Relaxed structures: Ti6AlSiC4

Biaxial strain was applied to Ti6AlSiC4 in the (0001) plane. Positive strain is tensile. Indices refer to the conventional cell of the ordered crystal (P-6m2). The atoms and the rest of the lattice relaxed, so that the only stress is the imposed one.

Ti6AlSiC4 (P-6m2), relaxed in r2SCAN+D3(BJ)-ATM:
{"group": "P-6m2", "cell": {"a": 3.06, "c": 18.079}, "sites": [["Al", "1a", 0, 0, 0], ["C", "2h", "1/3", "2/3", 0.1848], ["C", "2i", "2/3", "1/3", 0.3269], ["Si", "1b", 0, 0, 0.5], ["Ti", "2g", 0, 0, 0.2566], ["Ti", "2h", "1/3", "2/3", 0.3879], ["Ti", "2i", "2/3", "1/3", 0.1253]]}

Ti6AlSiC4 (P-6m2), +1% biaxial strain in the (0001) plane, relaxed in r2SCAN:
{"group": "P-6m2", "cell": {"a": 3.099, "c": 18.046}, "sites": [["Al", "1a", 0, 0, 0], ["C", "2h", "1/3", "2/3", 0.1848], ["C", "2i", "2/3", "1/3", 0.3272], ["Si", "1b", 0, 0, 0.5], ["Ti", "2g", 0, 0, 0.2567], ["Ti", "2h", "1/3", "2/3", 0.3877], ["Ti", "2i", "2/3", "1/3", 0.1257]]}

Ti6AlSiC4 (P-6m2), +1% biaxial strain in the (0001) plane, relaxed in r2SCAN+D3(BJ)-ATM:
{"group": "P-6m2", "cell": {"a": 3.09, "c": 17.986}, "sites": [["Al", "1a", 0, 0, 0], ["C", "2h", "1/3", "2/3", 0.1848], ["C", "2i", "2/3", "1/3", 0.3272], ["Si", "1b", 0, 0, 0.5], ["Ti", "2g", 0, 0, 0.2567], ["Ti", "2h", "1/3", "2/3", 0.3879], ["Ti", "2i", "2/3", "1/3", 0.1254]]}

Ti6AlSiC4 (P-6m2), +2% biaxial strain in the (0001) plane, relaxed in r2SCAN:
{"group": "P-6m2", "cell": {"a": 3.13, "c": 17.957}, "sites": [["Al", "1a", 0, 0, 0], ["C", "2h", "1/3", "2/3", 0.1848], ["C", "2i", "2/3", "1/3", 0.3274], ["Si", "1b", 0, 0, 0.5], ["Ti", "2g", 0, 0, 0.2568], ["Ti", "2h", "1/3", "2/3", 0.3877], ["Ti", "2i", "2/3", "1/3", 0.1259]]}

Ti6AlSiC4 (P-6m2), +2% biaxial strain in the (0001) plane, relaxed in r2SCAN+D3(BJ)-ATM:
{"group": "P-6m2", "cell": {"a": 3.121, "c": 17.895}, "sites": [["Al", "1a", 0, 0, 0], ["C", "2h", "1/3", "2/3", 0.1847], ["C", "2i", "2/3", "1/3", 0.3274], ["Si", "1b", 0, 0, 0.5], ["Ti", "2g", 0, 0, 0.2568], ["Ti", "2h", "1/3", "2/3", 0.3879], ["Ti", "2i", "2/3", "1/3", 0.1256]]}

Ti6AlSiC4 (P-6m2), +3% biaxial strain in the (0001) plane, relaxed in r2SCAN:
{"group": "P-6m2", "cell": {"a": 3.161, "c": 17.868}, "sites": [["Al", "1a", 0, 0, 0], ["C", "2h", "1/3", "2/3", 0.1847], ["C", "2i", "2/3", "1/3", 0.3276], ["Si", "1b", 0, 0, 0.5], ["Ti", "2g", 0, 0, 0.2569], ["Ti", "2h", "1/3", "2/3", 0.3877], ["Ti", "2i", "2/3", "1/3", 0.1261]]}

Ti6AlSiC4 (P-6m2), +3% biaxial strain in the (0001) plane, relaxed in r2SCAN+D3(BJ)-ATM:
{"group": "P-6m2", "cell": {"a": 3.152, "c": 17.804}, "sites": [["Al", "1a", 0, 0, 0], ["C", "2h", "1/3", "2/3", 0.1846], ["C", "2i", "2/3", "1/3", 0.3276], ["Si", "1b", 0, 0, 0.5], ["Ti", "2g", 0, 0, 0.2569], ["Ti", "2h", "1/3", "2/3", 0.3879], ["Ti", "2i", "2/3", "1/3", 0.1258]]}

Ti6AlSiC4 (P-6m2), +3% biaxial strain in the (0001) plane, other dimensions held, relaxed in r2SCAN:
{"group": "P-6m2", "cell": {"a": 3.161, "c": 18.139}, "sites": [["Al", "1a", 0, 0, 0], ["C", "2h", "1/3", "2/3", 0.1854], ["C", "2i", "2/3", "1/3", 0.3276], ["Si", "1b", 0, 0, 0.5], ["Ti", "2g", 0, 0, 0.2572], ["Ti", "2h", "1/3", "2/3", 0.3871], ["Ti", "2i", "2/3", "1/3", 0.1273]]}

Ti6AlSiC4 (P-6m2), +3% biaxial strain in the (0001) plane, other dimensions held, relaxed in r2SCAN+D3(BJ)-ATM:
{"group": "P-6m2", "cell": {"a": 3.152, "c": 18.079}, "sites": [["Al", "1a", 0, 0, 0], ["C", "2h", "1/3", "2/3", 0.1853], ["C", "2i", "2/3", "1/3", 0.3276], ["Si", "1b", 0, 0, 0.5], ["Ti", "2g", 0, 0, 0.2572], ["Ti", "2h", "1/3", "2/3", 0.3874], ["Ti", "2i", "2/3", "1/3", 0.127]]}
